Relaxed structures: Ga3AlPAs3

A uniaxial stress strained Ga3AlPAs3 along [010]. Positive strain is tensile. Indices refer to the conventional cell of the ordered crystal (Pmm2). On the tetragonal axes of the simpler crystal in which Al and Ga aren't told apart, [010] is of the type <100>. The atoms and the rest of the lattice relaxed, so that the only stress is the imposed one.

Ga3AlPAs3 (Pmm2), relaxed in LDA (GPAW):
{"group": "Pmm2", "cell": {"a": 3.952, "b": 3.954, "c": 11.132}, "sites": [["Al", "1d", 0.5, 0.5, 0.7437], ["As", "1b", 0, 0.5, 0.125], ["As", "1c", 0.5, 0, 0.379], ["As", "1c", 0.5, 0, 0.8703], ["Ga", "1a", 0, 0, 0.5061], ["Ga", "1a", 0, 0, 0.9978], ["Ga", "1d", 0.5, 0.5, 0.2521], ["P", "1b", 0, 0.5, 0.6259]]}

Ga3AlPAs3 (Pmm2), relaxed in PBEsol+D3 (SIESTA):
{"group": "Pmm2", "cell": {"a": 3.977, "b": 3.977, "c": 11.203}, "sites": [["Al", "1d", 0.5, 0.5, 0.7431], ["As", "1b", 0, 0.5, 0.1251], ["As", "1c", 0.5, 0, 0.3796], ["As", "1c", 0.5, 0, 0.87], ["Ga", "1a", 0, 0, 0.5069], ["Ga", "1a", 0, 0, 0.9976], ["Ga", "1d", 0.5, 0.5, 0.2524], ["P", "1b", 0, 0.5, 0.6255]]}

Ga3AlPAs3 (Pmm2), -1.5% uniaxial strain along [010], relaxed in r2SCAN (our DFT code):
{"group": "Pmm2", "cell": {"a": 3.916, "b": 3.976, "c": 11.284}, "sites": [["Al", "1d", 0.5, 0.5, 0.2567], ["As", "1b", 0, 0.5, 0.1286], ["As", "1b", 0, 0.5, 0.6206], ["As", "1c", 0.5, 0, 0.8743], ["Ga", "1a", 0, 0, 0.0024], ["Ga", "1a", 0, 0, 0.4945], ["Ga", "1d", 0.5, 0.5, 0.7485], ["P", "1c", 0.5, 0, 0.3743]]}

Ga3AlPAs3 (Pmm2), -1.5% uniaxial strain along [010], relaxed in PBEsol (our DFT code):
{"group": "Pmm2", "cell": {"a": 3.912, "b": 3.973, "c": 11.264}, "sites": [["Al", "1d", 0.5, 0.5, 0.2571], ["As", "1b", 0, 0.5, 0.1285], ["As", "1b", 0, 0.5, 0.6204], ["As", "1c", 0.5, 0, 0.8742], ["Ga", "1a", 0, 0, 0.0024], ["Ga", "1a", 0, 0, 0.4944], ["Ga", "1d", 0.5, 0.5, 0.7484], ["P", "1c", 0.5, 0, 0.3746]]}

Ga3AlPAs3 (Pmm2), -1.5% uniaxial strain along [010], relaxed in LDA (GPAW):
{"group": "Pmm2", "cell": {"a": 3.895, "b": 3.953, "c": 11.21}, "sites": [["Al", "1d", 0.5, 0.5, 0.2568], ["As", "1b", 0, 0.5, 0.1289], ["As", "1b", 0, 0.5, 0.6205], ["As", "1c", 0.5, 0, 0.8744], ["Ga", "1a", 0, 0, 0.0027], ["Ga", "1a", 0, 0, 0.4945], ["Ga", "1d", 0.5, 0.5, 0.7485], ["P", "1c", 0.5, 0, 0.3736]]}

Ga3AlPAs3 (Pmm2), -1.5% uniaxial strain along [010], relaxed in PBEsol+D3 (SIESTA):
{"group": "Pmm2", "cell": {"a": 3.917, "b": 3.978, "c": 11.282}, "sites": [["Al", "1d", 0.5, 0.5, 0.2575], ["As", "1b", 0, 0.5, 0.1292], ["As", "1b", 0, 0.5, 0.6199], ["As", "1c", 0.5, 0, 0.8744], ["Ga", "1a", 0, 0, 0.0029], ["Ga", "1a", 0, 0, 0.4938], ["Ga", "1d", 0.5, 0.5, 0.7483], ["P", "1c", 0.5, 0, 0.3741]]}

Ga3AlPAs3 (Pmm2), -0.75% uniaxial strain along [010], relaxed in r2SCAN (our DFT code):
{"group": "Pmm2", "cell": {"a": 3.946, "b": 3.976, "c": 11.248}, "sites": [["Al", "1d", 0.5, 0.5, 0.2565], ["As", "1b", 0, 0.5, 0.129], ["As", "1b", 0, 0.5, 0.6208], ["As", "1c", 0.5, 0, 0.8746], ["Ga", "1a", 0, 0, 0.0022], ["Ga", "1a", 0, 0, 0.4942], ["Ga", "1d", 0.5, 0.5, 0.7482], ["P", "1c", 0.5, 0, 0.3745]]}

Ga3AlPAs3 (Pmm2), -0.75% uniaxial strain along [010], relaxed in PBEsol (our DFT code):
{"group": "Pmm2", "cell": {"a": 3.941, "b": 3.972, "c": 11.226}, "sites": [["Al", "1d", 0.5, 0.5, 0.2568], ["As", "1b", 0, 0.5, 0.1289], ["As", "1b", 0, 0.5, 0.6206], ["As", "1c", 0.5, 0, 0.8745], ["Ga", "1a", 0, 0, 0.0022], ["Ga", "1a", 0, 0, 0.4941], ["Ga", "1d", 0.5, 0.5, 0.7481], ["P", "1c", 0.5, 0, 0.3748]]}

Ga3AlPAs3 (Pmm2), -0.75% uniaxial strain along [010], relaxed in LDA (GPAW):
{"group": "Pmm2", "cell": {"a": 3.924, "b": 3.953, "c": 11.171}, "sites": [["Al", "1d", 0.5, 0.5, 0.2566], ["As", "1b", 0, 0.5, 0.1293], ["As", "1b", 0, 0.5, 0.6207], ["As", "1c", 0.5, 0, 0.8747], ["Ga", "1a", 0, 0, 0.0024], ["Ga", "1a", 0, 0, 0.4942], ["Ga", "1d", 0.5, 0.5, 0.7482], ["P", "1c", 0.5, 0, 0.3738]]}

Ga3AlPAs3 (Pmm2), -0.75% uniaxial strain along [010], relaxed in PBEsol+D3 (SIESTA):
{"group": "Pmm2", "cell": {"a": 3.947, "b": 3.977, "c": 11.243}, "sites": [["Al", "1d", 0.5, 0.5, 0.2572], ["As", "1b", 0, 0.5, 0.1296], ["As", "1b", 0, 0.5, 0.6202], ["As", "1c", 0.5, 0, 0.8747], ["Ga", "1a", 0, 0, 0.0027], ["Ga", "1a", 0, 0, 0.4934], ["Ga", "1d", 0.5, 0.5, 0.748], ["P", "1c", 0.5, 0, 0.3743]]}

Ga3AlPAs3 (Pmm2), +0.75% uniaxial strain along [010], relaxed in r2SCAN (our DFT code):
{"group": "Pmm2", "cell": {"a": 3.975, "b": 4.006, "c": 11.175}, "sites": [["Al", "1d", 0.5, 0.5, 0.7439], ["As", "1b", 0, 0.5, 0.1249], ["As", "1c", 0.5, 0, 0.3788], ["As", "1c", 0.5, 0, 0.8703], ["Ga", "1a", 0, 0, 0.5063], ["Ga", "1a", 0, 0, 0.9982], ["Ga", "1d", 0.5, 0.5, 0.2524], ["P", "1b", 0, 0.5, 0.6251]]}

Ga3AlPAs3 (Pmm2), +0.75% uniaxial strain along [010], relaxed in PBEsol (our DFT code):
{"group": "Pmm2", "cell": {"a": 3.971, "b": 4.001, "c": 11.149}, "sites": [["Al", "1d", 0.5, 0.5, 0.7436], ["As", "1b", 0, 0.5, 0.1249], ["As", "1c", 0.5, 0, 0.3789], ["As", "1c", 0.5, 0, 0.8704], ["Ga", "1a", 0, 0, 0.5066], ["Ga", "1a", 0, 0, 0.9983], ["Ga", "1d", 0.5, 0.5, 0.2525], ["P", "1b", 0, 0.5, 0.6248]]}

Ga3AlPAs3 (Pmm2), +0.75% uniaxial strain along [010], relaxed in LDA (GPAW):
{"group": "Pmm2", "cell": {"a": 3.951, "b": 3.984, "c": 11.091}, "sites": [["Al", "1d", 0.5, 0.5, 0.7439], ["As", "1b", 0, 0.5, 0.1247], ["As", "1c", 0.5, 0, 0.3788], ["As", "1c", 0.5, 0, 0.8699], ["Ga", "1a", 0, 0, 0.5065], ["Ga", "1a", 0, 0, 0.9981], ["Ga", "1d", 0.5, 0.5, 0.2524], ["P", "1b", 0, 0.5, 0.6257]]}

Ga3AlPAs3 (Pmm2), +0.75% uniaxial strain along [010], relaxed in PBEsol+D3 (SIESTA):
{"group": "Pmm2", "cell": {"a": 3.977, "b": 4.007, "c": 11.162}, "sites": [["Al", "1d", 0.5, 0.5, 0.7433], ["As", "1b", 0, 0.5, 0.1248], ["As", "1c", 0.5, 0, 0.3793], ["As", "1c", 0.5, 0, 0.8696], ["Ga", "1a", 0, 0, 0.5073], ["Ga", "1a", 0, 0, 0.9978], ["Ga", "1d", 0.5, 0.5, 0.2527], ["P", "1b", 0, 0.5, 0.6253]]}

Ga3AlPAs3 (Pmm2), +1.5% uniaxial strain along [010], relaxed in r2SCAN (our DFT code):
{"group": "Pmm2", "cell": {"a": 3.975, "b": 4.035, "c": 11.138}, "sites": [["Al", "1d", 0.5, 0.5, 0.7442], ["As", "1b", 0, 0.5, 0.1246], ["As", "1c", 0.5, 0, 0.3786], ["As", "1c", 0.5, 0, 0.87], ["Ga", "1a", 0, 0, 0.5066], ["Ga", "1a", 0, 0, 0.9984], ["Ga", "1d", 0.5, 0.5, 0.2527], ["P", "1b", 0, 0.5, 0.6249]]}

Ga3AlPAs3 (Pmm2), +1.5% uniaxial strain along [010], relaxed in PBEsol (our DFT code):
{"group": "Pmm2", "cell": {"a": 3.97, "b": 4.031, "c": 11.109}, "sites": [["Al", "1d", 0.5, 0.5, 0.7439], ["As", "1b", 0, 0.5, 0.1247], ["As", "1c", 0.5, 0, 0.3787], ["As", "1c", 0.5, 0, 0.87], ["Ga", "1a", 0, 0, 0.5069], ["Ga", "1a", 0, 0, 0.9985], ["Ga", "1d", 0.5, 0.5, 0.2528], ["P", "1b", 0, 0.5, 0.6246]]}

Ga3AlPAs3 (Pmm2), +1.5% uniaxial strain along [010], relaxed in LDA (GPAW):
{"group": "Pmm2", "cell": {"a": 3.951, "b": 4.013, "c": 11.051}, "sites": [["Al", "1d", 0.5, 0.5, 0.7442], ["As", "1b", 0, 0.5, 0.1244], ["As", "1c", 0.5, 0, 0.3786], ["As", "1c", 0.5, 0, 0.8695], ["Ga", "1a", 0, 0, 0.5068], ["Ga", "1a", 0, 0, 0.9983], ["Ga", "1d", 0.5, 0.5, 0.2527], ["P", "1b", 0, 0.5, 0.6255]]}

Ga3AlPAs3 (Pmm2), +1.5% uniaxial strain along [010], relaxed in PBEsol+D3 (SIESTA):
{"group": "Pmm2", "cell": {"a": 3.977, "b": 4.037, "c": 11.121}, "sites": [["Al", "1d", 0.5, 0.5, 0.7436], ["As", "1b", 0, 0.5, 0.1245], ["As", "1c", 0.5, 0, 0.3791], ["As", "1c", 0.5, 0, 0.8692], ["Ga", "1a", 0, 0, 0.5076], ["Ga", "1a", 0, 0, 0.998], ["Ga", "1d", 0.5, 0.5, 0.253], ["P", "1b", 0, 0.5, 0.6251]]}

Ga3AlPAs3 (Pmm2), +1.5% uniaxial strain along [010], other dimensions held, relaxed in r2SCAN (our DFT code):
{"group": "Pmm2", "cell": {"a": 3.975, "b": 4.035, "c": 11.212}, "sites": [["Al", "1d", 0.5, 0.5, 0.7442], ["As", "1b", 0, 0.5, 0.1246], ["As", "1c", 0.5, 0, 0.3786], ["As", "1c", 0.5, 0, 0.87], ["Ga", "1a", 0, 0, 0.5066], ["Ga", "1a", 0, 0, 0.9984], ["Ga", "1d", 0.5, 0.5, 0.2526], ["P", "1b", 0, 0.5, 0.6249]]}

Ga3AlPAs3 (Pmm2), +1.5% uniaxial strain along [010], other dimensions held, relaxed in PBEsol (our DFT code):
{"group": "Pmm2", "cell": {"a": 3.971, "b": 4.031, "c": 11.188}, "sites": [["Al", "1d", 0.5, 0.5, 0.7439], ["As", "1b", 0, 0.5, 0.1247], ["As", "1c", 0.5, 0, 0.3787], ["As", "1c", 0.5, 0, 0.8701], ["Ga", "1a", 0, 0, 0.5068], ["Ga", "1a", 0, 0, 0.9985], ["Ga", "1d", 0.5, 0.5, 0.2528], ["P", "1b", 0, 0.5, 0.6246]]}

Ga3AlPAs3 (Pmm2), +1.5% uniaxial strain along [010], other dimensions held, relaxed in LDA (GPAW):
{"group": "Pmm2", "cell": {"a": 3.952, "b": 4.013, "c": 11.132}, "sites": [["Al", "1d", 0.5, 0.5, 0.7442], ["As", "1b", 0, 0.5, 0.1245], ["As", "1c", 0.5, 0, 0.3786], ["As", "1c", 0.5, 0, 0.8697], ["Ga", "1a", 0, 0, 0.5067], ["Ga", "1a", 0, 0, 0.9983], ["Ga", "1d", 0.5, 0.5, 0.2527], ["P", "1b", 0, 0.5, 0.6254]]}

Ga3AlPAs3 (Pmm2), +1.5% uniaxial strain along [010], other dimensions held, relaxed in PBEsol+D3 (SIESTA):
{"group": "Pmm2", "cell": {"a": 3.977, "b": 4.037, "c": 11.203}, "sites": [["Al", "1d", 0.5, 0.5, 0.7436], ["As", "1b", 0, 0.5, 0.1245], ["As", "1c", 0.5, 0, 0.3791], ["As", "1c", 0.5, 0, 0.8693], ["Ga", "1a", 0, 0, 0.5075], ["Ga", "1a", 0, 0, 0.9981], ["Ga", "1d", 0.5, 0.5, 0.2529], ["P", "1b", 0, 0.5, 0.6251]]}
